Relaxed structures: MoH

The amount of F in MoH was varied, by putting it in place of one H atom in cells of 32, 16 and 8 atoms. In each cell the atoms and the lattice relaxed.

F substituting for H in MoH (P42/mmc), 6.25% F, relaxed in PBEsol (GPAW):
{"group": "I-42m", "cell": {"a": 8.37, "c": 8.69}, "sites": [["F", "2a", 0, 0, 0], ["H", "2b", 0, 0, 0.5], ["H", "4c", 0, 0.5, 0], ["H", "4d", 0, 0.5, 0.25], ["H", "4e", 0, 0, 0.2482], ["H", "8i", 0.2333, 0.2333, 0.765], ["H", "8i", 0.2481, 0.2481, 0.5005], ["Mo", "8i", 0.122, 0.122, 0.6247], ["Mo", "8i", 0.144, 0.144, 0.1498], ["Mo", "16j", 0.1228, 0.3758, 0.3779]]}

F substituting for H in MoH (P42/mmc), 12.5% F, relaxed in PBEsol (GPAW):
{"group": "I-4m2", "cell": {"a": 6.0, "c": 8.74}, "sites": [["F", "2a", 0, 0, 0], ["H", "2b", 0, 0, 0.5], ["H", "2c", 0, 0.5, 0.25], ["H", "2d", 0, 0.5, 0.75], ["H", "4e", 0, 0, 0.2544], ["H", "4f", 0, 0.5, 0.0044], ["Mo", "8i", 0, 0.2473, 0.376], ["Mo", "8i", 0, 0.2744, 0.8585]]}

F substituting for H in MoH (P42/mmc), 25% F, relaxed in PBEsol (GPAW):
{"group": "I-42m", "cell": {"a": 4.217, "c": 9.31}, "sites": [["F", "2a", 0, 0, 0], ["H", "2b", 0, 0, 0.5], ["H", "4e", 0, 0, 0.2267], ["Mo", "8i", 0.2113, 0.2113, 0.359]]}
